Crystal record: PdAuIn3 (P2/m)

PdAuIn3 was modelled from Pd2In3 (P-3m1) by making a 1 + 1 superlattice of Pd and Au (11-20) planes.

Structure relaxed by r2SCAN in the program VASP. Relaxed separately: PBEsol (VASP) and the machine-learned potential PET-OMat-S.

Computing times, on virtual CPUs of a shared AMD EPYC server
Method | k-points | One run
r2SCAN (VASP) | 7×6×4 | not given
r2SCAN (GPAW) | 7×6×4 | 7 min on 8 CPUs
PBEsol (VASP) | 7×6×4 | not given
PET-OMat-S | n/a | under 1 s on 1 CPU
One run is the wall time to compute the 10-atom cell from scratch, at fixed geometry with those k-points, plus any analysis of its bands, orbitals and charges, which differs between methods.

The density of states is a broadened average over interpolated bands, and can be 20% or more from the value at the Fermi level itself.

data_PdAuIn3
_symmetry_space_group_name_H-M 'P2/m'
_symmetry_Int_Tables_number 10
_cell_length_a 5.635
_cell_length_b 4.619
_cell_length_c 8.143
_cell_angle_alpha 90
_cell_angle_beta 90.99
_cell_angle_gamma 90
loop_
_atom_site_label
_atom_site_fract_x
_atom_site_fract_y
_atom_site_fract_z
Au1 0.1891 0 0.3301
Pd1 0.1465 0.5 0.8315
In1 0 0 0
In2 0 0.5 0.5
In3 0.6716 0 0.3258
In4 0.361 0.5 0.1561

At 0 K, PET-OMat-S finds no imaginary vibration in a supercell of 80 atoms.

Method | Formation energy (eV/atom) | Volume per atom (Å³) | Bulk modulus (GPa) | Density of states within 0.4 eV of E_F (states/eV per atom)
r2SCAN | −0.371 | 21.19 | n/a | 0.29
PBEsol | −0.326 | 20.76 | n/a | 0.30
PET-OMat-S | −0.309 | 21.99 | 69 | n/a

It has no band gap in r2SCAN.